Rb2CoSi2O6 (C2221)

The starting structure is that of K2ZnGe2O6 (C2221), with Zn replaced by Co, K replaced by Rb, and Ge replaced by Si.

Method
VASP relaxed the atoms and the lattice in PBE+U, with PBE PAW potentials (O, Si, Co, Rb_sv), a 520 eV cutoff, Gaussian smearing of 0.05 eV, U = 3.32 eV on Co d and 4×4×2 k-points along the computed cell's own vectors. r2SCAN was run once at that geometry, with no U, from the same starting spins. The spins are collinear and spin–orbit coupling is left out, so no moment has an orbital part. An atom's moment is the part within a sphere round it, so the atoms' moments needn't add up to the cell's. In a test, such moments on V to Ni lay typically 0.2 to 0.4 μB from measured ordered moments. In a test, a search of spin orders like the one below ended with antiparallel spins for three in four known antiferromagnets, and with parallel ones for seven in eight ferromagnets.

Computing times, on virtual CPUs of a shared Intel Xeon server
Method | k-points | Work | Runs | Total CPU time
PBE+U (VASP) | 4×4×2 | 1 cell of 22 atoms, relaxed | 3 | 86 min
r2SCAN (VASP) | 4×4×2 | 1 cell of 22 atoms, fixed geometry | 1 | 70 min
A total includes any relaxation, mostly from another method's geometry, and further runs for band edges, spin states, other properties or references, whose cells and meshes can differ.

The PBE+U formation energy is against the pure elements, each relaxed by the same method but with no U on Co. It includes the fitted corrections of Wang et al. (2021) that the Materials Project uses: −0.687 eV for each O and −1.638 eV for each Co. In a test on known compounds, such values lay typically 0.05 eV per atom from measured enthalpies, and over 0.18 in one case of ten. It doesn't show whether the crystal is stable against other compounds.

Results
Property | Method and value
Net spin moment of the 22-atom cell | PBE+U gives 6.00 μB, r2SCAN gives 6.00 μB
Formation energy | PBE+U gives −2.638 eV/atom
Volume | PBE+U gives 15.90 Å³ per atom

In PBE+U the state given has parallel spins, and a gap at the computed k-points. Its spins started with sizes of 4 μB on Co. The crystal was first relaxed from a start with parallel spins, and one other pattern of signs was then tried at that geometry. The first state is the one given. The other had antiparallel spins that cancel, and lay within 1 meV per atom of Co of it, above or below. So small a difference leaves the true order open. The relaxation kept the symmetry of the atoms and their starting spins. Any distortions of under 0.02 Å were then averaged out.

Structure
The crystal is orthorhombic (C2221). Its 22-atom cell in JSON:
{"lattice_angstrom": [[3.3647, -4.9048, 0.0], [3.3647, 4.9048, 0.0], [0.0, 0.0, 10.5967]], "species": ["O", "O", "O", "O", "O", "O", "O", "O", "O", "O", "O", "O", "Si", "Si", "Si", "Si", "Co", "Co", "Rb", "Rb", "Rb", "Rb"], "fractional": [[0.6321, 0.9972, 0.3361], [0.579, 0.7194, 0.6346], [0.7194, 0.579, 0.3654], [0.3679, 0.0028, 0.8361], [0.971, 0.971, 0.5], [0.421, 0.2806, 0.1346], [0.0435, 0.9565, 0.25], [0.2806, 0.421, 0.8654], [0.029, 0.029, 0.0], [0.9565, 0.0435, 0.75], [0.0028, 0.3679, 0.1639], [0.9972, 0.6321, 0.6639], [0.8301, 0.8717, 0.3608], [0.1283, 0.1699, 0.1392], [0.1699, 0.1283, 0.8608], [0.8717, 0.8301, 0.6392], [0.6885, 0.3115, 0.25], [0.3115, 0.6885, 0.75], [0.7763, 0.4267, 0.9213], [0.5733, 0.2237, 0.5787], [0.2237, 0.5733, 0.4213], [0.4267, 0.7763, 0.0787]]}

Spin moments in μB, in the same order of atoms:
PBE+U: 0.04 0.04 0.04 0.04 0.00 0.04 0.00 0.04 0.00 0.00 0.04 0.04 0.01 0.01 0.01 0.01 2.70 2.70 0.00 0.00 0.00 0.00
r2SCAN: 0.05 0.06 0.06 0.05 0.01 0.06 0.00 0.06 0.01 0.00 0.05 0.05 0.01 0.01 0.01 0.01 2.65 2.65 0.00 0.00 0.00 0.00